Computed properties of HfCuPd3Zn (R3m)

This crystal was modelled from HfCu4Zn (F-43m) by replacing 75% of the Cu by Mn in an ordered pattern, then replacing Mn by Pd.

Structure relaxed by r2SCAN in a DFT program. Relaxed separately: the hybrid HSE06, the hybrid HSE03+SOC and the machine-learned potential PET-OMat-S.

Computing times, on virtual CPUs of a shared AMD EPYC server
Method | k-points | One run
r2SCAN | 9×9×9 | 88 s on 1 CPU
r2SCAN (second run) | 9×9×9 | 65 s on 1 CPU
HSE06 | 7×7×7 | 90 s on 6 CPUs
HSE03+SOC | 7×7×7 | 6.9 min on 16 CPUs
PET-OMat-S | n/a | under 1 s on 1 CPU
One run is the wall time to compute the 6-atom cell from scratch, at fixed geometry with those k-points, plus any analysis of its bands, orbitals and charges, which differs between methods.

A machine-learned potential finds that this structure, once disturbed, distorts and gains at least 42 meV per atom. HSE06 tends to make a metal's bands too wide and its moments too large, so a GGA is often nearer to measurement. HSE03+SOC tends to make a metal's bands too wide and its moments too large, so a GGA is often nearer to measurement. HSE03 is the screened hybrid HSE with about the range that was first printed for it, which is shorter than HSE06's. The density of states is a broadened average over interpolated bands, and can be 20% or more from the value at the Fermi level itself.

The crystal is trigonal (R3m). Its primitive cell in POSCAR format:
HfCuPd3Zn
1.0
-0.2266 3.4925 3.4925
3.4925 -0.2266 3.4925
3.4925 3.4925 -0.2266
Pd Cu Zn Hf
3 1 1 1
Direct
0.3775 0.8765 0.3775
0.3775 0.3775 0.8765
0.8765 0.3775 0.3775
0.3773 0.3773 0.3773
0.7443 0.7443 0.7443
0.9968 0.9968 0.9968

Property | Method and value
Formation energy (eV/atom) | r2SCAN gives −0.402, PET-OMat-S gives −0.421
Volume per atom (Å³) | r2SCAN gives 15.58, HSE06 gives 15.75, HSE03+SOC gives 15.77, PET-OMat-S gives 15.94
Density of states at E_F (states/eV per atom) | r2SCAN gives 0.49, HSE06 gives 0.38, HSE03+SOC gives 0.40
Highest phonon at Γ (cm⁻¹) | r2SCAN gives 353, HSE06 gives 347, PET-OMat-S gives 342

It has no band gap in r2SCAN. It has none in HSE06 or HSE03+SOC either.

At 0 K, r2SCAN finds it unstable, with imaginary vibration at the zone centre (down to 81i cm⁻¹).